Tetragonal YNi2Al2 from first principles

The starting structure is a calculated one from the Alexandria database (agm005947588).

Method
Our DFT code relaxed the cell in r2SCAN, with our DFT code's soft PAW datasets, plane waves to 500 eV, Gaussian smearing of 0.1 eV. That geometry also served for the hybrid HSE06 (our DFT code). A copy was also relaxed with PBEsol (our DFT code) and the machine-learned potential PET-OMat-S.

Computing times, on virtual CPUs of a shared AMD EPYC server
Method | k-points | One run
r2SCAN (our DFT code) | 8×8×8 | 68 s on 1 CPU
r2SCAN (VASP) | 8×8×8 | not given
PBEsol (our DFT code) | 8×8×8 | 52 s on 1 CPU
r2SCAN (our DFT code, second run) | 8×8×8 | 48 s on 1 CPU
HSE06 (our DFT code) | 8×8×8 | 72 s on 12 CPUs
PET-OMat-S | n/a | under 1 s on 1 CPU
One run is the wall time to compute the 10-atom cell from scratch, at fixed geometry with those k-points, plus any analysis of its bands, orbitals and charges, which differs between methods.

The properties listed below are for a state with no moment on Ni. HSE06 tends to make a metal's bands too wide and its moments too large, so a GGA is often nearer to measurement. The density of states is a broadened average over interpolated bands, and can be 20% or more from the value at the Fermi level itself.

Structure
The crystal is tetragonal, I4/mmm (No. 139), with a = 4.053 Å, c = 19.770 Å. Its sites are Al 4c (0, 1/2, 0), 4e (0, 0, 0.3122); Ni 4d (0, 1/2, 1/4), 4e (0, 0, 0.4332); Y 4e (0, 0, 0.1285).

Properties
Property | Method and value
Formation energy (eV/atom) | r2SCAN gives −0.596, PBEsol gives −0.583, PET-OMat-S gives −0.594
Volume per atom (Å³) | r2SCAN gives 16.24, PBEsol gives 15.99, PET-OMat-S gives 16.43
Bulk modulus (GPa) | PBEsol gives 115, PET-OMat-S gives 104
Density of states at E_F (states/eV per atom) | r2SCAN gives 0.80, HSE06 gives 0.66, PBEsol gives 0.83
Shear modulus (GPa) | PBEsol gives 31, PET-OMat-S gives 29
Debye temperature from elasticity (K) | PBEsol gives 317, PET-OMat-S gives 312
Highest phonon at Γ (cm⁻¹) | PBEsol gives 386, PET-OMat-S gives 376

It has no band gap in r2SCAN. It has none in HSE06 either.

Stability
At 0 K, PBEsol finds no imaginary vibration at the zone centre.